Relaxed structures: Ni5Cu3

In Ni5Cu3, every Cu atom was replaced by Ga, Ag or Au. Each began in the structure of Ni5Cu3, and the atoms and the lattice relaxed within its symmetry.

Ni5Cu3 (Cmmm), spin-polarized, relaxed in HSE06 (doubtful):
{"group": "Cmmm", "cell": {"a": 6.781, "b": 7.318, "c": 3.758}, "sites": [["Cu", "2b", 0, 0.5, 0], ["Cu", "4h", 0.2484, 0, 0.5], ["Ni", "2a", 0, 0, 0], ["Ni", "4e", 0.25, 0.25, 0], ["Ni", "4j", 0, 0.2477, 0.5]]}

Ni5Cu3 (Cmmm), spin-polarized, relaxed in HSE12s (doubtful):
{"group": "Cmmm", "cell": {"a": 7.129, "b": 7.323, "c": 3.791}, "sites": [["Cu", "2b", 0, 0.5, 0], ["Cu", "4h", 0.2464, 0, 0.5], ["Ni", "2a", 0, 0, 0], ["Ni", "4e", 0.25, 0.25, 0], ["Ni", "4j", 0, 0.2547, 0.5]]}

Ni5Ga3 (Cmmm), relaxed in r2SCAN:
{"group": "Cmmm", "cell": {"a": 6.683, "b": 7.436, "c": 3.701}, "sites": [["Ga", "2b", 0, 0.5, 0], ["Ga", "4j", 0, 0.2188, 0.5], ["Ni", "2a", 0, 0, 0], ["Ni", "4e", 0.25, 0.25, 0], ["Ni", "4h", 0.2248, 0.5, 0.5]]}

Ni5Ga3 (Cmmm), relaxed in HSE06:
{"group": "Cmmm", "cell": {"a": 6.692, "b": 7.456, "c": 3.707}, "sites": [["Ga", "2b", 0, 0.5, 0], ["Ga", "4j", 0, 0.2159, 0.5], ["Ni", "2a", 0, 0, 0], ["Ni", "4e", 0.25, 0.25, 0], ["Ni", "4h", 0.2227, 0.5, 0.5]]}

Ni5Ga3 (Cmmm), relaxed in HSE12s:
{"group": "Cmmm", "cell": {"a": 6.676, "b": 7.426, "c": 3.699}, "sites": [["Ga", "2b", 0, 0.5, 0], ["Ga", "4j", 0, 0.2151, 0.5], ["Ni", "2a", 0, 0, 0], ["Ni", "4e", 0.25, 0.25, 0], ["Ni", "4h", 0.2219, 0.5, 0.5]]}

Ni5Ag3 (Cmmm), spin-polarized, relaxed in HSE06 (doubtful):
{"group": "Cmmm", "cell": {"a": 7.57, "b": 7.733, "c": 3.91}, "sites": [["Ag", "2b", 0, 0.5, 0], ["Ag", "4h", 0.2392, 0, 0.5], ["Ni", "2a", 0, 0, 0], ["Ni", "4e", 0.25, 0.25, 0], ["Ni", "4j", 0, 0.2504, 0.5]]}

Ni5Ag3 (Cmmm), spin-polarized, relaxed in HSE12s (doubtful):
{"group": "Cmmm", "cell": {"a": 7.641, "b": 7.661, "c": 4.011}, "sites": [["Ag", "2b", 0, 0.5, 0], ["Ag", "4h", 0.2398, 0, 0.5], ["Ni", "2a", 0, 0, 0], ["Ni", "4e", 0.25, 0.25, 0], ["Ni", "4j", 0, 0.2518, 0.5]]}

Ni5Au3 (Cmmm), spin-polarized, relaxed in PBEsol:
{"group": "Cmmm", "cell": {"a": 7.262, "b": 7.58, "c": 3.754}, "sites": [["Au", "2b", 0, 0.5, 0], ["Au", "4j", 0, 0.2374, 0.5], ["Ni", "2a", 0, 0, 0], ["Ni", "4e", 0.25, 0.25, 0], ["Ni", "4h", 0.2475, 0, 0.5]]}

Ni5Ag3 (Cmmm), held on the lattice of Ni5Cu3, spin-polarized, relaxed in r2SCAN:
{"group": "Cmmm", "cell": {"a": 7.032, "b": 7.046, "c": 3.49}, "sites": [["Ag", "2b", 0, 0.5, 0], ["Ag", "4h", 0.242, 0, 0.5], ["Ni", "2a", 0, 0, 0], ["Ni", "4e", 0.25, 0.25, 0], ["Ni", "4j", 0, 0.2439, 0.5]]}

Ni5Ag3 (Cmmm), held on the lattice of Ni5Cu3, spin-polarized, relaxed in PBEsol:
{"group": "Cmmm", "cell": {"a": 6.986, "b": 7.017, "c": 3.486}, "sites": [["Ag", "2b", 0, 0.5, 0], ["Ag", "4h", 0.2417, 0, 0.5], ["Ni", "2a", 0, 0, 0], ["Ni", "4e", 0.25, 0.25, 0], ["Ni", "4j", 0, 0.2448, 0.5]]}

Ni5Ag3 (Cmmm), held on the lattice of Ni5Cu3, spin-polarized, relaxed in HSE06 (doubtful):
{"group": "Cmmm", "cell": {"a": 6.776, "b": 7.321, "c": 3.76}, "sites": [["Ag", "2b", 0, 0.5, 0], ["Ag", "4h", 0.2381, 0, 0.5], ["Ni", "2a", 0, 0, 0], ["Ni", "4e", 0.25, 0.25, 0], ["Ni", "4j", 0, 0.2516, 0.5]]}

Ni5Ag3 (Cmmm), held on the lattice of Ni5Cu3, spin-polarized, relaxed in HSE12s (doubtful):
{"group": "Cmmm", "cell": {"a": 7.119, "b": 7.336, "c": 3.792}, "sites": [["Ag", "2b", 0, 0.5, 0], ["Ag", "4h", 0.2389, 0, 0.5], ["Ni", "2a", 0, 0, 0], ["Ni", "4e", 0.25, 0.25, 0], ["Ni", "4j", 0, 0.2528, 0.5]]}
